Relaxed structures: Sr3Cu2Ge3

One point defect at a time was put into Sr3Cu2Ge3: Sr vacancy (9-fold site); Ge interstitial. The perfect cell has 32 atoms. Its lattice was held, and the atoms relaxed.

Sr3Cu2Ge3 (Cmcm), relaxed in r2SCAN+D3(BJ):
{"group": "Cmcm", "cell": {"a": 4.244, "b": 11.424, "c": 15.889}, "sites": [["Cu", "8f", 0, 0.3592, 0.1181], ["Ge", "4c", 0, 0.2333, 0.25], ["Ge", "8f", 0, 0.0764, 0.5537], ["Sr", "4c", 0, 0.0586, 0.75], ["Sr", "8f", 0, 0.351, 0.5962]]}

A neutral Sr vacancy (9-fold site) in Sr3Cu2Ge3 (Cmcm), 32-atom cell, relaxed in r2SCAN (doubtful: the cell, or its vacuum, may be too small for this result):
{"group": "Cm", "cell": {"a": 8.527, "b": 32.032, "c": 6.144, "beta": 110.3}, "sites": [["Cu", "4b", 0.0544, 0.3158, 0.7309], ["Cu", "4b", 0.0563, 0.1838, 0.7319], ["Cu", "4b", 0.1919, 0.4333, 0.2481], ["Cu", "4b", 0.1935, 0.0658, 0.2834], ["Ge", "2a", 0.1943, 0, 0.4923], ["Ge", "2a", 0.3281, 0.5, 0.3359], ["Ge", "4b", 0.3337, 0.3491, 0.8578], ["Ge", "4b", 0.3367, 0.1524, 0.8569], ["Ge", "4b", 0.4146, 0.0968, 0.1586], ["Ge", "4b", 0.4204, 0.4018, 0.1685], ["Ge", "4b", 0.4936, 0.2504, 0.4885], ["Sr", "2a", 0.4004, 0, 0.1223], ["Sr", "4b", 0.0439, 0.4215, 0.7067], ["Sr", "4b", 0.0462, 0.0767, 0.7113], ["Sr", "4b", 0.1988, 0.3275, 0.3118], ["Sr", "4b", 0.2041, 0.1719, 0.309], ["Sr", "4b", 0.3485, 0.2508, 0.9029]]}

A neutral Sr vacancy (9-fold site) in Sr3Cu2Ge3 (Cmcm), 32-atom cell, relaxed in PBEsol (doubtful: it relaxed to a cell whose proportions differ from the given one's by over 8%):
{"group": "Cm", "cell": {"a": 8.477, "b": 31.605, "c": 6.069, "beta": 110.44}, "sites": [["Cu", "4b", 0.0537, 0.4339, 0.7095], ["Cu", "4b", 0.0586, 0.067, 0.7461], ["Cu", "4b", 0.1956, 0.3167, 0.2708], ["Cu", "4b", 0.1971, 0.1839, 0.2736], ["Ge", "2a", 0.0534, 0.5, 0.5011], ["Ge", "2a", 0.4126, 0.5, 0.6852], ["Ge", "4b", 0.2575, 0.2504, 0.5148], ["Ge", "4b", 0.3284, 0.4026, 0.8267], ["Ge", "4b", 0.3354, 0.0972, 0.836], ["Ge", "4b", 0.4147, 0.1518, 0.148], ["Ge", "4b", 0.4178, 0.3493, 0.1446], ["Sr", "2a", 0.3489, 0, 0.876], ["Sr", "4b", 0.0483, 0.3278, 0.694], ["Sr", "4b", 0.0517, 0.1726, 0.6914], ["Sr", "4b", 0.204, 0.4236, 0.2828], ["Sr", "4b", 0.2042, 0.0778, 0.2901], ["Sr", "4b", 0.4026, 0.2507, 0.0989]]}

A neutral Ge interstitial in Sr3Cu2Ge3 (Cmcm), 32-atom cell, relaxed in r2SCAN:
33
Lattice="-2.1317 5.7626 0 8.5269 0 0 -4.2635 0 -16.0158" pbc="T T T"
Ge -4.215 0.766 -15.059
Ge -0.053 0.771 -15.073
Sr -4.254 3.949 -14.433
Sr -0.011 3.956 -14.443
Cu -2.132 1.511 -14.065
Cu 2.13 1.506 -14.028
Sr -0.001 0.548 -12.013
Sr 4.263 0.548 -12.011
Ge -2.133 2.964 -12.019
Ge 2.131 2.964 -12.004
Cu -2.134 1.506 -9.995
Cu 2.132 1.511 -9.958
Sr 0.01 3.949 -9.591
Sr 4.253 3.956 -9.581
Ge 0.048 0.766 -8.965
Ge 4.211 0.771 -8.95
Ge 2.114 4.847 -7.155
Ge -2.112 4.871 -7.157
Sr -2.128 1.691 -6.934
Sr 2.13 1.72 -6.505
Cu -0.005 4.23 -6.162
Cu 4.269 4.207 -6.202
Ge 6.416 1.812 -4.004
Ge 4.215 2.815 -4.004
Ge 0.041 2.914 -4.004
Sr -2.209 5.19 -4.004
Sr 2.205 5.223 -4.004
Cu -0.005 4.23 -1.846
Cu 4.269 4.207 -1.806
Sr 2.13 1.72 -1.503
Sr 6.399 1.691 -1.074
Ge 2.114 4.847 -0.853
Ge 6.415 4.871 -0.851

A neutral Ge interstitial in Sr3Cu2Ge3 (Cmcm), 32-atom cell, relaxed in PBEsol (doubtful: it relaxed to a cell whose proportions differ from the given one's by over 8%):
33
Lattice="-2.1192 5.6869 0 8.4767 0 0 -4.2383 0 -15.8025" pbc="T T T"
Ge -4.187 0.798 -14.871
Ge -0.053 0.793 -14.88
Sr -4.233 3.933 -14.233
Sr -0.006 3.936 -14.248
Cu -2.118 1.537 -13.885
Cu 2.117 1.524 -13.851
Sr -0.001 0.579 -11.852
Sr 4.237 0.579 -11.852
Ge -2.121 2.97 -11.86
Ge 2.118 2.97 -11.844
Cu -2.122 1.524 -9.853
Cu 2.12 1.537 -9.818
Sr 0.005 3.933 -9.471
Sr 4.232 3.936 -9.455
Ge 0.051 0.798 -8.833
Ge 4.185 0.793 -8.824
Ge -2.103 4.794 -7.066
Ge 2.106 4.757 -7.074
Sr -2.119 1.677 -6.838
Sr 2.124 1.673 -6.404
Cu -0.004 4.122 -6.085
Cu 4.242 4.137 -6.099
Ge 6.37 1.651 -3.951
Ge 4.189 2.738 -3.951
Ge 0.042 2.803 -3.951
Sr -2.169 5.058 -3.951
Sr 2.163 5.09 -3.951
Cu -0.004 4.122 -1.816
Cu 4.242 4.137 -1.803
Sr 2.124 1.673 -1.497
Sr 6.358 1.677 -1.063
Ge 2.106 4.757 -0.828
Ge 6.374 4.794 -0.835

A neutral Ge interstitial in Sr3Cu2Ge3 (Cmcm), 32-atom cell, relaxed in r2SCAN+D3(BJ):
33
Lattice="-2.1221 5.7119 0 8.4882 0 0 -4.2441 0 -15.8894" pbc="T T T"
Ge -0.054 0.778 -14.96
Ge -4.194 0.778 -14.948
Sr -4.236 3.932 -14.313
Sr -0.009 3.939 -14.326
Cu -2.122 1.52 -13.958
Cu 2.12 1.511 -13.92
Sr -0.001 0.557 -11.918
Sr 4.243 0.557 -11.916
Ge -2.123 2.963 -11.925
Ge 2.121 2.963 -11.909
Cu -2.125 1.511 -9.914
Cu 2.122 1.52 -9.876
Sr 0.008 3.932 -9.521
Sr 4.235 3.939 -9.508
Ge 0.05 0.778 -8.886
Ge 4.19 0.778 -8.874
Ge -2.102 4.823 -7.106
Ge 2.105 4.792 -7.106
Sr -2.121 1.678 -6.876
Sr 2.123 1.691 -6.441
Cu -0.005 4.17 -6.116
Cu 4.249 4.16 -6.148
Ge 6.384 1.742 -3.972
Ge 0.043 2.848 -3.972
Ge 4.195 2.765 -3.972
Sr -2.187 5.12 -3.972
Sr 2.184 5.15 -3.972
Cu -0.005 4.17 -1.829
Cu 4.249 4.16 -1.797
Sr 2.123 1.691 -1.504
Sr 6.368 1.678 -1.069
Ge 2.105 4.792 -0.838
Ge 6.386 4.823 -0.839
